Orthorhombic Na3Ag2NiO4 from first principles

The starting structure is that of Na5MnO4 (Pmn21), with Mn replaced by Ni, and the Na on one of its sites replaced by Ag.

VASP relaxed the atoms and the lattice in PBE+U, with PBE PAW potentials (O, Na_pv, Ni_pv, Ag), a 520 eV cutoff, Gaussian smearing of 0.05 eV, U = 6.2 eV on Ni d and 3×4×4 k-points along the computed cell's own vectors. r2SCAN was run once at that geometry, with no U, from the same starting spins. The spins are collinear and spin–orbit coupling is left out, so no moment has an orbital part. An atom's moment is the part within a sphere round it, so the atoms' moments needn't add up to the cell's. In a test, such moments on V to Ni lay typically 0.2 to 0.4 μB from measured ordered moments. In a test, a search of spin orders like the one below ended with antiparallel spins for three in four known antiferromagnets, and with parallel ones for seven in eight ferromagnets.

Computing times, on virtual CPUs of a shared Intel Xeon server
Method | k-points | Work | Runs | Total CPU time
PBE+U (VASP) | 3×4×4 | 1 cell of 20 atoms, relaxed | 12 | 4.4 h
r2SCAN (VASP) | 3×4×4 | 1 cell of 20 atoms, fixed geometry | 1 | 48 min
A total includes any relaxation, mostly from another method's geometry, and further runs for band edges, spin states, other properties or references, whose cells and meshes can differ.

The PBE+U formation energy is against the pure elements, each relaxed by the same method but with no U on Ni. It includes the fitted corrections of Wang et al. (2021) that the Materials Project uses: −0.687 eV for each O and −2.541 eV for each Ni. In a test on known compounds, such values lay typically 0.05 eV per atom from measured enthalpies, and over 0.18 in one case of ten. It doesn't show whether the crystal is stable against other compounds.

The crystal is orthorhombic (Pmn21). Its 20-atom cell in JSON:
{"lattice_angstrom": [[7.7752, 0.0, 0.0], [0.0, 5.905, 0.0], [0.0, 0.0, 6.1652]], "species": ["O", "O", "O", "O", "O", "O", "O", "O", "Na", "Na", "Na", "Na", "Na", "Na", "Ni", "Ni", "Ag", "Ag", "Ag", "Ag"], "fractional": [[0.5, 0.8373, 0.5643], [0.0, 0.1627, 0.0643], [0.5, 0.2604, 0.2082], [0.0, 0.7396, 0.7082], [0.7143, 0.2627, 0.604], [0.7857, 0.7373, 0.104], [0.2143, 0.7373, 0.104], [0.2857, 0.2627, 0.604], [0.5, 0.682, 0.2272], [0.0, 0.318, 0.7272], [0.7012, 0.6151, 0.7577], [0.2012, 0.3849, 0.2577], [0.2988, 0.6151, 0.7577], [0.7988, 0.3849, 0.2577], [0.5, 0.1474, 0.4994], [0.0, 0.8526, 0.9994], [0.1782, 0.914, 0.435], [0.8218, 0.914, 0.435], [0.6782, 0.086, 0.935], [0.3218, 0.086, 0.935]]}

Spin moments in μB, in the same order of atoms:
PBE+U: 0.20 −0.20 0.15 −0.15 0.17 −0.17 −0.17 0.17 0.00 0.00 0.00 0.00 0.00 0.00 2.03 −2.04 0.00 0.00 0.00 0.00
r2SCAN: 0.24 −0.24 0.19 −0.19 0.21 −0.21 −0.21 0.21 0.00 0.00 0.00 0.00 0.00 0.00 1.87 −1.87 0.00 0.00 0.00 0.00

Net spin moment of the 20-atom cell: PBE+U gives 0.00 μB, r2SCAN gives 0.00 μB
Formation energy: PBE+U gives −0.984 eV/atom
Volume: PBE+U gives 14.15 Å³ per atom

In PBE+U the state given has antiparallel spins that cancel, and a gap at the computed k-points. Its spins started with sizes of 3 μB on Ni. The crystal was first relaxed from a start with parallel spins, and one other pattern of signs was then tried at that geometry. That lay 8 meV per atom of Ni below the first state, so it was relaxed in its turn and is the one given. The first had parallel spins, with a net moment of 6.00 μB for this cell. So small a difference leaves the true order open. The relaxation kept the symmetry of the atoms and their starting spins. Any distortions of under 0.02 Å were then averaged out.